Relaxed structures: FeZn13

In FeZn13, every Fe atom was replaced by Cr, Mn or Co. Each began in the structure of FeZn13, and the atoms and the lattice relaxed within its symmetry.

MnZn13 (C2/m), spin-polarized, relaxed in PBEsol (VASP):
{"group": "C2/m", "cell": {"a": 10.505, "b": 7.519, "c": 5.063, "beta": 101.02}, "sites": [["Mn", "2c", 0, 0, 0.5], ["Zn", "2a", 0, 0, 0], ["Zn", "4i", 0.1156, 0.5, 0.9435], ["Zn", "4i", 0.2261, 0, 0.3784], ["Zn", "8j", 0.0757, 0.2903, 0.3137], ["Zn", "8j", 0.1749, 0.1823, 0.8013]]}

CoZn13 (C2/m), relaxed in PBEsol (VASP):
{"group": "C2/m", "cell": {"a": 10.555, "b": 7.4, "c": 5.012, "beta": 101.54}, "sites": [["Co", "2c", 0, 0, 0.5], ["Zn", "2a", 0, 0, 0], ["Zn", "4i", 0.1134, 0.5, 0.9326], ["Zn", "4i", 0.2221, 0, 0.3719], ["Zn", "8j", 0.0771, 0.2958, 0.3192], ["Zn", "8j", 0.1763, 0.1797, 0.8002]]}
